Relaxed structures: MgZn6S7

In MgZn6S7, every Zn atom was replaced by Cd or Hg. Each began in the structure of MgZn6S7, and the atoms and the lattice relaxed within its symmetry.

MgZn6S7 (R3m), relaxed in HSE06 (VASP):
{"group": "R3m", "cell": {"a": 3.847, "c": 66.157}, "sites": [["Mg", "3a", 0, 0, 0], ["S", "3a", 0, 0, 0.0604], ["S", "3a", 0, 0, 0.1547], ["S", "3a", 0, 0, 0.2491], ["S", "3a", 0, 0, 0.4408], ["S", "3a", 0, 0, 0.5352], ["S", "3a", 0, 0, 0.68], ["S", "3a", 0, 0, 0.963], ["Zn", "3a", 0, 0, 0.0959], ["Zn", "3a", 0, 0, 0.1902], ["Zn", "3a", 0, 0, 0.2845], ["Zn", "3a", 0, 0, 0.4764], ["Zn", "3a", 0, 0, 0.5708], ["Zn", "3a", 0, 0, 0.7154]]}

MgZn6S7 (R3m), relaxed in PBEsol (VASP):
{"group": "R3m", "cell": {"a": 3.812, "c": 65.691}, "sites": [["Mg", "3a", 0, 0, 0.9999], ["S", "3a", 0, 0, 0.0608], ["S", "3a", 0, 0, 0.1547], ["S", "3a", 0, 0, 0.2489], ["S", "3a", 0, 0, 0.441], ["S", "3a", 0, 0, 0.5352], ["S", "3a", 0, 0, 0.6805], ["S", "3a", 0, 0, 0.9626], ["Zn", "3a", 0, 0, 0.0961], ["Zn", "3a", 0, 0, 0.1901], ["Zn", "3a", 0, 0, 0.2842], ["Zn", "3a", 0, 0, 0.4764], ["Zn", "3a", 0, 0, 0.5706], ["Zn", "3a", 0, 0, 0.7158]]}

MgCd6S7 (R3m), relaxed in HSE06 (VASP):
{"group": "R3m", "cell": {"a": 4.147, "c": 70.829}, "sites": [["Cd", "3a", 0, 0, 0.0945], ["Cd", "3a", 0, 0, 0.1907], ["Cd", "3a", 0, 0, 0.2871], ["Cd", "3a", 0, 0, 0.4759], ["Cd", "3a", 0, 0, 0.5722], ["Cd", "3a", 0, 0, 0.7129], ["Mg", "3a", 0, 0, 0.0004], ["S", "3a", 0, 0, 0.0584], ["S", "3a", 0, 0, 0.1547], ["S", "3a", 0, 0, 0.251], ["S", "3a", 0, 0, 0.4399], ["S", "3a", 0, 0, 0.5362], ["S", "3a", 0, 0, 0.6769], ["S", "3a", 0, 0, 0.9659]]}

MgCd6S7 (R3m), relaxed in r2SCAN (VASP):
{"group": "R3m", "cell": {"a": 4.143, "c": 70.762}, "sites": [["Cd", "3a", 0, 0, 0.0945], ["Cd", "3a", 0, 0, 0.1907], ["Cd", "3a", 0, 0, 0.287], ["Cd", "3a", 0, 0, 0.4759], ["Cd", "3a", 0, 0, 0.5722], ["Cd", "3a", 0, 0, 0.7129], ["Mg", "3a", 0, 0, 0.0005], ["S", "3a", 0, 0, 0.0584], ["S", "3a", 0, 0, 0.1547], ["S", "3a", 0, 0, 0.251], ["S", "3a", 0, 0, 0.4399], ["S", "3a", 0, 0, 0.5362], ["S", "3a", 0, 0, 0.6768], ["S", "3a", 0, 0, 0.9659]]}

MgHg6S7 (R3m), relaxed in PBEsol (VASP):
{"group": "R3m", "cell": {"a": 4.15, "c": 70.641}, "sites": [["Hg", "3a", 0, 0, 0.2875], ["Hg", "3a", 0, 0, 0.4275], ["Hg", "3a", 0, 0, 0.5241], ["Hg", "3a", 0, 0, 0.7127], ["Hg", "3a", 0, 0, 0.8091], ["Hg", "3a", 0, 0, 0.9056], ["Mg", "3a", 0, 0, 0.9994], ["S", "3a", 0, 0, 0.0341], ["S", "3a", 0, 0, 0.3236], ["S", "3a", 0, 0, 0.4637], ["S", "3a", 0, 0, 0.5602], ["S", "3a", 0, 0, 0.7488], ["S", "3a", 0, 0, 0.8453], ["S", "3a", 0, 0, 0.9418]]}

MgHg6S7 (R3m), relaxed in r2SCAN (VASP):
{"group": "R3m", "cell": {"a": 4.176, "c": 71.296}, "sites": [["Hg", "3a", 0, 0, 0.0943], ["Hg", "3a", 0, 0, 0.1909], ["Hg", "3a", 0, 0, 0.2874], ["Hg", "3a", 0, 0, 0.4759], ["Hg", "3a", 0, 0, 0.5725], ["Hg", "3a", 0, 0, 0.7124], ["Mg", "3a", 0, 0, 0.0006], ["S", "3a", 0, 0, 0.0582], ["S", "3a", 0, 0, 0.1547], ["S", "3a", 0, 0, 0.2514], ["S", "3a", 0, 0, 0.4397], ["S", "3a", 0, 0, 0.5364], ["S", "3a", 0, 0, 0.6762], ["S", "3a", 0, 0, 0.9662]]}
